Relaxed structures: Y3Sc2AlN6

One point defect at a time was put into Y3Sc2AlN6: N vacancy (site 1 of 2); Y vacancy (site 1 of 2); Sc-on-Y antisite (site 2 of 2). The perfect cell has 36 atoms. Its lattice was held, and the atoms relaxed.

Y3Sc2AlN6 (C2/m), relaxed in r2SCAN:
{"group": "C2/m", "cell": {"a": 5.699, "b": 9.866, "c": 5.677, "beta": 109.58}, "sites": [["Al", "2a", 0, 0, 0], ["N", "4i", 0.2495, 0, 0.7688], ["N", "8j", 0.2397, 0.1631, 0.2301], ["Sc", "4g", 0, 0.3332, 0], ["Y", "2d", 0, 0.5, 0.5], ["Y", "4h", 0, 0.1663, 0.5]]}

Y3Sc2AlN6 (C2/m), relaxed in PBEsol:
{"group": "C2/m", "cell": {"a": 5.664, "b": 9.807, "c": 5.64, "beta": 109.6}, "sites": [["Al", "2a", 0, 0, 0], ["N", "4i", 0.2495, 0.5, 0.2316], ["N", "8j", 0.2403, 0.1637, 0.2302], ["Sc", "4g", 0, 0.3333, 0], ["Y", "2d", 0, 0.5, 0.5], ["Y", "4h", 0, 0.1665, 0.5]]}

Y3Sc2AlN6 (C2/m), relaxed in r2SCAN+D3(BJ)-ATM:
{"group": "C2/m", "cell": {"a": 5.684, "b": 9.841, "c": 5.664, "beta": 109.58}, "sites": [["Al", "2a", 0, 0, 0], ["N", "4i", 0.2495, 0, 0.769], ["N", "8j", 0.2396, 0.1631, 0.2299], ["Sc", "4g", 0, 0.3332, 0], ["Y", "2d", 0, 0.5, 0.5], ["Y", "4h", 0, 0.1663, 0.5]]}

A neutral N vacancy (site 1 of 2) in Y3Sc2AlN6 (C2/m), 36-atom cell, relaxed in r2SCAN:
35
Lattice="-0.9482 -4.9328 -5.3487 -0.9482 4.9328 -5.3487 7.5998 0 -5.3512" pbc="T T T"
Y 4.726 -1.639 -13.342
N 0.017 -0.013 -11.952
N 5.727 -3.342 -11.915
N 2.89 -1.615 -11.935
N 5.677 0.003 -11.941
N 2.892 1.592 -11.916
N 5.732 3.339 -11.896
Al 6.484 -4.802 -10.737
Sc 1.043 -1.628 -10.742
Al 3.801 0.01 -10.691
Sc 0.963 1.64 -10.692
Sc 6.597 1.583 -10.732
N 4.721 -1.596 -9.479
N 1.934 -0.01 -9.466
N 4.741 1.613 -9.465
Y 0.041 -3.35 -7.966
Y 5.697 -3.275 -8.034
Y 2.846 -1.646 -8.012
Y 0.022 0.025 -8.003
Y 5.696 -0.004 -8.041
Y 2.854 1.629 -8.038
Y 0.01 3.288 -8.001
N 0.961 -1.618 -6.585
N 3.758 0.001 -6.585
N 0.965 1.601 -6.564
Sc 4.74 -1.649 -5.358
Sc 4.732 1.644 -5.352
Sc -0.929 -1.642 -5.346
Al 1.892 0.022 -5.332
N -0.032 -3.345 -4.123
N 2.828 -1.61 -4.122
N 0.048 0.005 -4.115
N 5.772 0 -4.121
N 2.819 1.605 -4.132
Y 3.813 0.002 -2.704

A neutral N vacancy (site 1 of 2) in Y3Sc2AlN6 (C2/m), 36-atom cell, relaxed in PBEsol:
35
Lattice="-0.9424 -4.9034 -5.3127 -0.9424 4.9034 -5.3127 7.554 0 -5.3154" pbc="T T T"
Y 4.695 -1.627 -13.257
N 2.868 -1.611 -11.856
N -0.001 -0.01 -11.859
N 5.648 0.004 -11.862
N 5.689 -3.31 -11.841
N 2.869 1.587 -11.838
N 5.696 3.31 -11.816
Al 6.485 -4.782 -10.675
Sc 1.039 -1.619 -10.668
Sc 6.553 1.572 -10.662
Al 3.777 0.008 -10.62
Sc 0.961 1.633 -10.618
N 4.696 -1.592 -9.416
N 1.917 -0.012 -9.403
N 4.716 1.61 -9.401
Y 5.661 -3.256 -7.984
Y 2.831 -1.639 -7.959
Y 5.664 -0.004 -7.985
Y 2.838 1.622 -7.982
Y 0.008 3.263 -7.952
Y 0.038 -3.326 -7.911
Y 0.024 0.026 -7.948
N 0.953 -1.612 -6.541
N 3.741 0.001 -6.54
N 0.954 1.595 -6.521
Sc -0.927 -1.631 -5.311
Sc 4.714 -1.637 -5.322
Al 1.879 0.017 -5.298
Sc 4.709 1.631 -5.317
N -0.025 -3.321 -4.093
N 2.811 -1.605 -4.093
N 0.041 0.007 -4.084
N 5.725 -0.003 -4.086
N 2.803 1.604 -4.1
Y 3.787 0.003 -2.685

A neutral N vacancy (site 1 of 2) in Y3Sc2AlN6 (C2/m), 36-atom cell, relaxed in r2SCAN+D3(BJ)-ATM:
35
Lattice="-0.9458 -4.9204 -5.3362 -0.9458 4.9204 -5.3362 7.5806 0 -5.3387" pbc="T T T"
Y 4.716 -1.635 -13.315
N 5.712 -3.331 -11.888
N 2.882 -1.61 -11.906
N 0.01 -0.013 -11.918
N 5.662 0.003 -11.912
N 2.884 1.588 -11.887
N 5.718 3.331 -11.867
Al 6.479 -4.795 -10.716
Sc 1.037 -1.626 -10.715
Al 3.791 0.009 -10.668
Sc 0.961 1.636 -10.666
Sc 6.583 1.58 -10.706
N 4.709 -1.592 -9.458
N 1.929 -0.01 -9.444
N 4.729 1.61 -9.444
Y 5.682 -3.267 -8.015
Y 2.839 -1.642 -7.994
Y 0.021 0.024 -7.987
Y 5.681 -0.004 -8.022
Y 2.847 1.626 -8.019
Y 0.009 3.278 -7.984
Y 0.04 -3.339 -7.949
N 0.959 -1.613 -6.569
N 3.747 0.001 -6.568
N 0.962 1.597 -6.547
Sc -0.928 -1.637 -5.334
Sc 4.729 -1.645 -5.344
Al 1.889 0.019 -5.321
Sc 4.722 1.64 -5.339
N -0.031 -3.337 -4.114
N 2.82 -1.605 -4.113
N 0.047 0.006 -4.105
N 5.756 0 -4.111
N 2.812 1.602 -4.122
Y 3.803 0.002 -2.696

A neutral Y vacancy (site 1 of 2) in Y3Sc2AlN6 (C2/m), 36-atom cell, spin-polarized, relaxed in r2SCAN:
35
Lattice="-0.9482 -4.9328 -5.3487 -0.9482 4.9328 -5.3487 7.5998 0 -5.3512" pbc="T T T"
Y 4.713 -1.61 -13.375
N 5.675 -3.222 -12.032
N 5.653 0.048 -11.968
N 2.81 -1.632 -11.938
N 2.895 1.602 -11.911
N -0.031 0.035 -11.811
N 5.722 3.385 -11.797
Sc 3.802 -3.287 -10.699
Sc 6.641 -1.693 -10.713
Al 3.802 0.177 -10.699
N 4.795 -1.632 -9.46
N 4.709 1.602 -9.488
N 1.929 -3.222 -9.366
N 1.952 0.048 -9.43
Y 5.748 -3.269 -8.068
Y 2.892 -1.61 -8.023
Y 5.818 -0.021 -8.027
Y 0.002 0.066 -8.024
Y 2.805 1.664 -7.982
N 3.922 0.022 -6.678
N 0.956 -1.63 -6.579
N 1.065 1.404 -6.385
Sc 4.75 -1.571 -5.35
Sc -0.947 1.704 -5.396
Al -0.735 4.739 -5.407
Sc 1.9 -3.229 -5.302
Al 1.688 -0.194 -5.291
Sc 1.912 3.24 -5.337
N -0.112 -3.529 -4.313
N 2.831 -1.548 -4.252
N 0.035 0.035 -4.236
N -0.003 3.303 -4.12
N 5.579 0.022 -4.022
Y 3.683 -0.021 -2.674
Y 0.951 1.599 -2.675

A neutral Y vacancy (site 1 of 2) in Y3Sc2AlN6 (C2/m), 36-atom cell, spin-polarized, relaxed in PBEsol:
35
Lattice="-0.9424 -4.9034 -5.3127 -0.9424 4.9034 -5.3127 7.554 0 -5.3154" pbc="T T T"
Y 4.705 -1.611 -13.283
N 5.654 -3.24 -11.925
N 5.631 0.037 -11.891
N 2.817 -1.609 -11.844
N 2.869 1.595 -11.84
N -0.01 0.038 -11.747
N 5.662 3.352 -11.723
Al 3.779 0.094 -10.627
N 4.742 -1.609 -9.411
N 1.928 0.037 -9.364
N 4.69 1.595 -9.414
N 1.905 -3.24 -9.33
Y 5.717 -3.24 -8.003
Y 2.854 -1.611 -7.972
Y 5.769 -0.021 -7.984
Y 0.003 0.068 -7.97
Y 2.785 1.663 -7.939
N 3.869 0.017 -6.618
N 0.947 -1.622 -6.534
N 1.057 1.437 -6.375
Sc -0.918 1.681 -5.354
Al -0.774 4.775 -5.377
Sc 1.865 -3.222 -5.272
Sc -0.922 -1.661 -5.308
Sc 4.722 -1.587 -5.315
Sc 4.722 1.632 -5.315
Sc 1.87 3.242 -5.318
Al 1.721 -0.128 -5.249
N -0.11 -3.467 -4.251
N 2.839 -1.551 -4.219
N 0.015 0.038 -4.192
N 0.001 3.282 -4.092
N 5.575 0.017 -4.011
Y 0.945 1.568 -2.657
Y 3.675 -0.021 -2.645

A neutral Y vacancy (site 1 of 2) in Y3Sc2AlN6 (C2/m), 36-atom cell, spin-polarized, relaxed in r2SCAN+D3(BJ)-ATM:
35
Lattice="-0.9458 -4.9204 -5.3362 -0.9458 4.9204 -5.3362 7.5806 0 -5.3387" pbc="T T T"
Y 4.706 -1.609 -13.342
N 5.666 -3.227 -11.995
N 2.811 -1.62 -11.903
N 5.64 0.044 -11.938
N 2.887 1.596 -11.884
N -0.035 0.034 -11.785
N 5.703 3.373 -11.775
Al 3.793 0.15 -10.674
N 4.699 1.596 -9.464
N 1.92 -3.227 -9.353
N 4.775 -1.62 -9.445
N 1.945 0.044 -9.41
Y 5.735 -3.257 -8.047
Y 2.879 -1.609 -8.006
Y 5.799 -0.021 -8.011
Y 0.002 0.068 -8.005
Y 2.796 1.664 -7.965
N 3.899 0.02 -6.656
N 0.957 -1.624 -6.564
N 1.06 1.412 -6.377
Sc -0.942 1.7 -5.383
Al -0.754 4.745 -5.395
Sc 1.893 -3.22 -5.29
Sc -0.947 -1.683 -5.346
Sc 4.738 -1.576 -5.338
Al 1.704 -0.175 -5.278
Sc 4.738 1.639 -5.338
Sc 1.897 3.238 -5.327
N -0.109 -3.508 -4.297
N 2.828 -1.547 -4.237
N 0.039 0.034 -4.225
N -0.006 3.297 -4.109
N 5.578 0.02 -4.02
Y 3.678 -0.021 -2.665
Y 0.948 1.59 -2.669

A neutral Sc-on-Y antisite (site 2 of 2) in Y3Sc2AlN6 (C2/m), 36-atom cell, relaxed in r2SCAN:
{"group": "C2/m", "cell": {"a": 10.864, "b": 9.866, "c": 9.295, "beta": 115.1}, "sites": [["Al", "2b", 0, 0.5, 0], ["Al", "4i", 0.1798, 0, 0.3519], ["N", "4i", 0.0059, 0.5, 0.2534], ["N", "4i", 0.1599, 0, 0.0836], ["N", "4i", 0.173, 0, 0.5736], ["N", "8j", 0.009, 0.1673, 0.2513], ["N", "8j", 0.1554, 0.3389, 0.0838], ["N", "8j", 0.1727, 0.3443, 0.5803], ["Sc", "2d", 0, 0.5, 0.5], ["Sc", "4g", 0, 0.1666, 0], ["Sc", "8j", 0.1626, 0.3352, 0.3319], ["Y", "4h", 0, 0.1697, 0.5], ["Y", "4i", 0.1641, 0, 0.8312], ["Y", "8j", 0.1678, 0.3353, 0.832]]}

A neutral Sc-on-Y antisite (site 2 of 2) in Y3Sc2AlN6 (C2/m), 36-atom cell, relaxed in PBEsol:
{"group": "C2/m", "cell": {"a": 10.791, "b": 9.807, "c": 9.237, "beta": 115.07}, "sites": [["Al", "2b", 0, 0.5, 0], ["Al", "4i", 0.1742, 0, 0.3426], ["N", "4i", 0.0065, 0.5, 0.2547], ["N", "4i", 0.1604, 0, 0.0871], ["N", "4i", 0.1732, 0, 0.576], ["N", "8j", 0.0098, 0.1659, 0.2507], ["N", "8j", 0.1557, 0.3382, 0.0835], ["N", "8j", 0.1722, 0.3425, 0.5802], ["Sc", "2d", 0, 0.5, 0.5], ["Sc", "4g", 0, 0.1674, 0], ["Sc", "8j", 0.1643, 0.3356, 0.3339], ["Y", "4h", 0, 0.1692, 0.5], ["Y", "4i", 0.1651, 0, 0.8323], ["Y", "8j", 0.167, 0.3347, 0.8313]]}

A neutral Sc-on-Y antisite (site 2 of 2) in Y3Sc2AlN6 (C2/m), 36-atom cell, relaxed in r2SCAN+D3(BJ)-ATM:
{"group": "C2/m", "cell": {"a": 10.839, "b": 9.841, "c": 9.272, "beta": 115.11}, "sites": [["Al", "2b", 0, 0.5, 0], ["Al", "4i", 0.1772, 0, 0.3478], ["N", "4i", 0.0061, 0.5, 0.2537], ["N", "4i", 0.1602, 0, 0.0857], ["N", "4i", 0.173, 0, 0.574], ["N", "8j", 0.0096, 0.1663, 0.2512], ["N", "8j", 0.1553, 0.3389, 0.0835], ["N", "8j", 0.1727, 0.3437, 0.5804], ["Sc", "2d", 0, 0.5, 0.5], ["Sc", "4g", 0, 0.1669, 0], ["Sc", "8j", 0.1634, 0.3353, 0.3329], ["Y", "4h", 0, 0.1695, 0.5], ["Y", "4i", 0.1646, 0, 0.8316], ["Y", "8j", 0.1674, 0.3351, 0.8317]]}
